Relaxed structures: Al5P2AsSb2

One point defect at a time was put into Al5P2AsSb2: P-on-Al antisite (next to 1 P and 3 Sb); P vacancy (site 1 of 2). The perfect cell has 30 atoms. Its lattice was held, and the atoms relaxed.

Al5P2AsSb2 (Cm), relaxed in r2SCAN (VASP):
{"group": "Cm", "cell": {"a": 7.091, "b": 4.094, "c": 16.957, "beta": 98.01}, "sites": [["Al", "2a", 0.101, 0.5, 0.803], ["Al", "2a", 0.2066, 0, 0.6201], ["Al", "2a", 0.2999, 0.5, 0.3993], ["Al", "2a", 0.3928, 0, 0.1789], ["Al", "2a", 0.499, 0.5, 0.9965], ["As", "2a", 0.4499, 0.5, 0.8499], ["P", "2a", 0.0538, 0.5, 0.6616], ["P", "2a", 0.3461, 0, 0.0378], ["Sb", "2a", 0.1541, 0, 0.4615], ["Sb", "2a", 0.2469, 0.5, 0.2415]]}

Al5P2AsSb2 (Cm), relaxed in PBEsol (VASP):
{"group": "Cm", "cell": {"a": 7.083, "b": 4.089, "c": 16.936, "beta": 98.01}, "sites": [["Al", "2a", 0.1009, 0.5, 0.8028], ["Al", "2a", 0.2066, 0, 0.6203], ["Al", "2a", 0.3, 0.5, 0.3994], ["Al", "2a", 0.3927, 0, 0.1787], ["Al", "2a", 0.4991, 0.5, 0.9967], ["As", "2a", 0.4499, 0.5, 0.8499], ["P", "2a", 0.0535, 0.5, 0.6612], ["P", "2a", 0.346, 0, 0.0374], ["Sb", "2a", 0.1543, 0, 0.4619], ["Sb", "2a", 0.2469, 0.5, 0.2417]]}

A neutral P-on-Al antisite (next to 1 P and 3 Sb) in Al5P2AsSb2 (Cm), 30-atom cell, spin-polarized, relaxed in r2SCAN (VASP):
30
Lattice="0 7.091 0 -6.141 3.5455 0 -2.047 1.1818 16.7913" pbc="T T T"
Al -2.015 3.546 0.099
Al -4.095 7.092 0.102
Al -6.125 10.608 0.099
As -2.062 3.534 2.549
As -6.139 3.564 2.549
As -4.072 7.079 2.554
Al -6.138 5.921 3.314
Al -2.033 5.901 3.312
Al -4.103 9.447 3.314
P -6.136 5.912 5.686
P -2.038 5.904 5.681
P -4.094 9.449 5.686
Al -4.089 4.726 6.346
Al -2.044 8.269 6.346
Al -6.141 8.273 6.357
Sb -2.055 1.188 9.007
Sb -4.103 4.731 9.007
Sb -6.158 8.283 9.009
Al -6.151 3.552 10.035
Al -2.058 3.551 10.035
Al -4.108 7.099 10.015
Sb -2.055 3.57 12.684
Sb -4.095 7.092 12.656
Sb -6.166 10.632 12.684
P -2.067 5.921 13.74
Al -6.145 5.917 13.827
Al -4.103 9.454 13.827
P -6.125 5.902 16.181
P -4.08 9.445 16.181
P -2.026 5.897 16.393

A neutral P-on-Al antisite (next to 1 P and 3 Sb) in Al5P2AsSb2 (Cm), 30-atom cell, spin-polarized, relaxed in PBEsol (VASP):
30
Lattice="0 7.0827 0 -6.1338 3.5413 0 -2.0446 1.1804 16.7707" pbc="T T T"
Al -2.015 3.528 0.075
Al -4.066 7.069 0.08
Al -6.108 10.605 0.075
As -6.131 3.547 2.527
As -2.048 3.536 2.527
As -4.077 7.076 2.534
Al -6.131 5.907 3.302
Al -2.036 5.897 3.3
Al -4.092 9.439 3.302
P -6.13 5.904 5.677
P -2.043 5.901 5.672
P -4.089 9.439 5.677
Al -2.042 1.18 6.34
Al -4.087 4.72 6.34
Al -6.138 8.266 6.337
Sb -2.057 1.199 9.004
Sb -4.111 4.723 9.004
Sb -6.161 8.279 8.991
Al -4.111 7.095 10.007
Al -2.061 3.562 10.05
Al -6.16 10.628 10.05
Sb -4.086 7.081 12.65
Sb -2.053 3.571 12.706
Sb -6.163 10.616 12.706
Al -6.13 5.914 13.813
P -2.067 5.915 13.805
Al -4.098 9.435 13.813
P -6.108 5.891 16.167
P -4.066 9.427 16.167
P -2.01 5.883 16.282

A neutral P vacancy (site 1 of 2) in Al5P2AsSb2 (Cm), 30-atom cell, relaxed in r2SCAN (VASP):
29
Lattice="0 7.091 0 -6.141 3.5455 0 -2.047 1.1818 16.7913" pbc="T T T"
As -2.032 3.568 2.37
As -4.124 7.108 2.353
As -6.153 10.612 2.37
Al -4.093 2.37 3.184
Al -6.146 5.905 3.184
Al -2.065 5.92 3.201
P -4.09 2.369 5.603
P -6.143 5.904 5.603
P -2.054 5.913 5.627
Al -2.049 1.191 6.344
Al -4.102 4.724 6.344
Al -6.133 8.268 6.334
Sb -2.041 1.209 9.066
Sb -4.114 4.709 9.066
Sb -6.1 8.249 9.066
Al -2.035 3.593 10.179
Al -4.035 7.057 10.196
Al -6.176 10.603 10.179
Sb -2.028 3.814 12.876
Sb -3.842 6.945 12.906
Sb -6.364 10.486 12.876
Al -4.077 2.368 13.724
Al -6.136 5.893 13.724
Al -2.045 5.908 15.06
P -4.096 2.39 16.066
P -6.165 5.898 16.066
Al -2.072 1.2 16.65
Al -4.122 4.74 16.65
Al -6.137 8.271 16.623

A neutral P vacancy (site 1 of 2) in Al5P2AsSb2 (Cm), 30-atom cell, relaxed in PBEsol (VASP):
29
Lattice="0 7.0827 0 -6.1338 3.5413 0 -2.0446 1.1804 16.7707" pbc="T T T"
As -4.12 7.101 2.341
As -2.032 3.565 2.358
As -6.148 10.602 2.358
Al -4.089 2.369 3.173
Al -6.141 5.898 3.173
Al -2.064 5.914 3.192
P -4.084 2.365 5.595
P -6.135 5.896 5.595
P -2.049 5.905 5.621
Al -2.045 1.189 6.327
Al -4.096 4.718 6.327
Al -6.123 8.257 6.32
Sb -2.033 1.205 9.046
Sb -4.105 4.699 9.046
Sb -6.082 8.233 9.054
Al -2.028 3.585 10.182
Al -4.018 7.042 10.204
Al -6.164 10.588 10.182
Sb -2.024 3.86 12.87
Sb -3.795 6.913 12.908
Sb -6.399 10.447 12.87
Al -4.072 2.368 13.697
Al -6.131 5.884 13.697
Al -2.061 5.912 15.12
P -4.099 2.39 16.043
P -6.164 5.896 16.043
Al -4.112 4.743 16.611
Al -6.141 8.267 16.586
Al -2.075 8.272 16.611
